Computed properties of VRuCoGa (F-43m)

This crystal was derived from VIrCoGa (F-43m) by replacing Ir by Ru.

How was it computed?
Structure relaxed by r2SCAN in the program VASP. Also run on that structure: the hybrid HSE06 (VASP). Relaxed separately: PBEsol (Quantum ESPRESSO).

Computing times, on virtual CPUs of a shared AMD EPYC server
Method | k-points | One run
r2SCAN (VASP) | 11×11×11 | not given
r2SCAN (GPAW) | 11×11×11 | 2.4 min on 8 CPUs
PBEsol (Quantum ESPRESSO) | 11×11×11 | not given
HSE06 (VASP) | 10×10×10 | not given
RPA@PBEsol (VASP) | n/a | not given
PBEsol+DMFT (w2dynamics) | 18×18×18 | not given
One run is the wall time to compute the 4-atom cell from scratch, at fixed geometry with those k-points, plus any analysis of its bands, orbitals and charges, which differs between methods. HSE06 (VASP) takes its exact exchange from every second k-point along each axis. The RPA's time for a cell covers about twenty starts of its program, on the primitive cell and several k-meshes, which count as one run. DMFT's k-points and times are for primitive cells, which can have fewer atoms, and one run covers its bands and all the iterations of its loop.

r2SCAN tends to overstate a metal's moments. The Fermi velocity is from interpolated bands, which at times puts it 10 to 20% too low. HSE06 tends to make a metal's bands too wide and its moments too large, so a GGA is often nearer to measurement. The density of states is a broadened average over interpolated bands, and can be 20% or more from the value at the Fermi level itself. The spins were started parallel, and another order may lie lower.

Where are the atoms?
data_VRuCoGa
_symmetry_space_group_name_H-M 'F-43m'
_symmetry_Int_Tables_number 216
_cell_length_a 5.877
_cell_length_b 5.877
_cell_length_c 5.877
_cell_angle_alpha 90
_cell_angle_beta 90
_cell_angle_gamma 90
loop_
_atom_site_label
_atom_site_fract_x
_atom_site_fract_y
_atom_site_fract_z
V1 0 0 0
Co1 0.25 0.25 0.25
Ga1 0 0 0.5
Ru1 0.25 0.25 0.75

What does the calculation predict?
Formation energy (eV/atom): r2SCAN gives −0.387
Spin moment per atom (μB): r2SCAN gives 0.25, HSE06 gives 0.25, PBEsol gives 0.24
Volume per atom (Å³): r2SCAN gives 12.69, PBEsol gives 12.37
Density of states at E_F (states/eV per atom): r2SCAN gives 0.58, HSE06 gives 0.31, PBEsol gives 0.92
Mean Fermi velocity (10⁵ m/s): r2SCAN gives 2.5, PBEsol gives 1.8

It has no band gap in r2SCAN, and the states at the Fermi level are mainly V d and Co d. It has none in HSE06 either. Local-orbital LDA in the program SIESTA disagrees on the density of states at E_F, giving 1.19 states/eV per atom. Dynamical mean-field theory (PBEsol+DMFT in w2dynamics; U = 7.3 eV and J = 0.88 eV on Co d; U = 4.7 eV and J = 0.62 eV on Ru d; U = 4.9 eV and J = 0.64 eV on V d) describes the paramagnet at 600 K. Such results depend on U and J. The paramagnet is a metal whose quasiparticles are damped, so its mass enhancement is rough. It has a mass enhancement of 1.8 and no large unscreened d moment.

What is known of its stability?
At 0 K, the machine-learned potential SevenNet-l3i5 finds no imaginary vibration in a supercell of 32 atoms. The RPA's numerical error is about 5 meV per atom in a crystal with a clear gap and 15 in one without (40 in a magnetic metal), or at times three times that, so it doesn't resolve smaller differences. Its formation energies count from magnetic elements whose own energies can be 0.1 to 0.2 eV per atom off. In RPA@PBEsol (VASP), at the r2SCAN geometry and so with some strain energy, this crystal's formation energy from the elements is −0.361 eV/atom.